Relaxed structures: Ru4NiPt3Al8

In Ru4NiPt3Al8, every Ni atom was replaced by Co, Cu or Ag. Each began in the structure of Ru4NiPt3Al8, and the atoms and the lattice relaxed within its symmetry.

Ru4CoPt3Al8 (I4/mmm), relaxed in PBEsol (VASP):
{"group": "I4/mmm", "cell": {"a": 8.315, "c": 6.111}, "sites": [["Al", "16n", 0, 0.2445, 0.2414], ["Co", "2a", 0, 0, 0], ["Pt", "2b", 0, 0, 0.5], ["Pt", "4c", 0, 0.5, 0], ["Ru", "8h", 0.249, 0.249, 0.5]]}

Ru4CuPt3Al8 (I4/mmm), relaxed in PBEsol (VASP):
{"group": "I4/mmm", "cell": {"a": 8.327, "c": 6.181}, "sites": [["Al", "16n", 0, 0.2481, 0.2481], ["Cu", "2a", 0, 0, 0], ["Pt", "2b", 0, 0, 0.5], ["Pt", "4c", 0, 0.5, 0], ["Ru", "8h", 0.2489, 0.2489, 0]]}

Ru4AgPt3Al8 (I4/mmm), relaxed in PBEsol (VASP):
{"group": "I4/mmm", "cell": {"a": 8.378, "c": 6.238}, "sites": [["Ag", "2a", 0, 0, 0], ["Al", "16n", 0, 0.2523, 0.2544], ["Pt", "2b", 0, 0, 0.5], ["Pt", "4c", 0, 0.5, 0], ["Ru", "8h", 0.2487, 0.2487, 0]]}
